Relaxed structures: TaNbGaC

In TaNbGaC, every Ta atom was replaced by Ti, Hf or W. Each began in the structure of TaNbGaC, and the atoms and the lattice relaxed within its symmetry.

TaNbGaC (Pm), relaxed in r2SCAN (VASP):
{"group": "Pm", "cell": {"a": 5.377, "b": 3.102, "c": 7.087, "beta": 104.65}, "sites": [["C", "1a", 0.6071, 0, 0.8214], ["C", "1b", 0.1075, 0.5, 0.8214], ["Ga", "1a", 0.4446, 0, 0.3183], ["Ga", "1b", 0.9336, 0.5, 0.3179], ["Nb", "1a", 0.0025, 0, 0.0052], ["Nb", "1a", 0.2113, 0, 0.6365], ["Ta", "1b", 0.4993, 0.5, 0.9996], ["Ta", "1b", 0.7149, 0.5, 0.642]]}

TaNbGaC (Pm), relaxed in PBEsol (VASP):
{"group": "Pm", "cell": {"a": 5.346, "b": 3.086, "c": 7.043, "beta": 104.64}, "sites": [["C", "1a", 0.6069, 0, 0.8211], ["C", "1b", 0.1073, 0.5, 0.821], ["Ga", "1a", 0.4431, 0, 0.3186], ["Ga", "1b", 0.9354, 0.5, 0.3182], ["Nb", "1a", 0.002, 0, 0.0038], ["Nb", "1a", 0.2119, 0, 0.6379], ["Ta", "1b", 0.4996, 0.5, 0.9999], ["Ta", "1b", 0.7146, 0.5, 0.6419]]}

TiNbGaC (Pm), relaxed in PBEsol (VASP):
{"group": "Pm", "cell": {"a": 5.295, "b": 3.062, "c": 6.994, "beta": 104.72}, "sites": [["C", "1a", 0.6064, 0, 0.8228], ["C", "1b", 0.1079, 0.5, 0.8212], ["Ga", "1a", 0.4528, 0, 0.3189], ["Ga", "1b", 0.9273, 0.5, 0.3183], ["Nb", "1a", 0.2162, 0, 0.6404], ["Nb", "1a", 0.9975, 0, 0.9988], ["Ti", "1b", 0.498, 0.5, 0.9944], ["Ti", "1b", 0.7146, 0.5, 0.6476]]}

HfNbGaC (Pm), relaxed in PBEsol (VASP):
{"group": "Pm", "cell": {"a": 5.472, "b": 3.156, "c": 7.147, "beta": 104.93}, "sites": [["C", "1a", 0.6062, 0, 0.8227], ["C", "1b", 0.1084, 0.5, 0.8218], ["Ga", "1a", 0.4125, 0, 0.3185], ["Ga", "1b", 0.9665, 0.5, 0.3185], ["Hf", "1b", 0.504, 0.5, 0.0096], ["Hf", "1b", 0.71, 0.5, 0.6324], ["Nb", "1a", 0.2183, 0, 0.6482], ["Nb", "1a", 0.9948, 0, 0.9907]]}

NbWGaC (Pm), relaxed in PBEsol (VASP):
{"group": "Pm", "cell": {"a": 5.299, "b": 3.063, "c": 6.89, "beta": 104.78}, "sites": [["C", "1a", 0.6071, 0, 0.821], ["C", "1b", 0.1083, 0.5, 0.8204], ["Ga", "1a", 0.4571, 0, 0.3189], ["Ga", "1b", 0.9172, 0.5, 0.3181], ["Nb", "1a", 0.0051, 0, 0.0097], ["Nb", "1a", 0.2106, 0, 0.6317], ["W", "1b", 0.4958, 0.5, 0.9945], ["W", "1b", 0.7197, 0.5, 0.6481]]}

HfNbGaC (Pm), held on the lattice of TaNbGaC, relaxed in r2SCAN (VASP):
{"group": "Pm", "cell": {"a": 5.377, "b": 3.102, "c": 7.087, "beta": 104.65}, "sites": [["C", "1a", 0.6062, 0, 0.8228], ["C", "1b", 0.1085, 0.5, 0.822], ["Ga", "1a", 0.4138, 0, 0.3185], ["Ga", "1b", 0.9655, 0.5, 0.3185], ["Hf", "1b", 0.5048, 0.5, 0.0123], ["Hf", "1b", 0.7096, 0.5, 0.6294], ["Nb", "1a", 0.217, 0, 0.6447], ["Nb", "1a", 0.9954, 0, 0.9941]]}

HfNbGaC (Pm), held on the lattice of TaNbGaC, relaxed in PBEsol (VASP):
{"group": "Pm", "cell": {"a": 5.347, "b": 3.086, "c": 7.043, "beta": 104.64}, "sites": [["C", "1a", 0.6061, 0, 0.8222], ["C", "1b", 0.1084, 0.5, 0.8217], ["Ga", "1a", 0.4136, 0, 0.3187], ["Ga", "1b", 0.9653, 0.5, 0.3188], ["Hf", "1b", 0.505, 0.5, 0.0125], ["Hf", "1b", 0.7097, 0.5, 0.6293], ["Nb", "1a", 0.2174, 0, 0.6452], ["Nb", "1a", 0.9954, 0, 0.994]]}
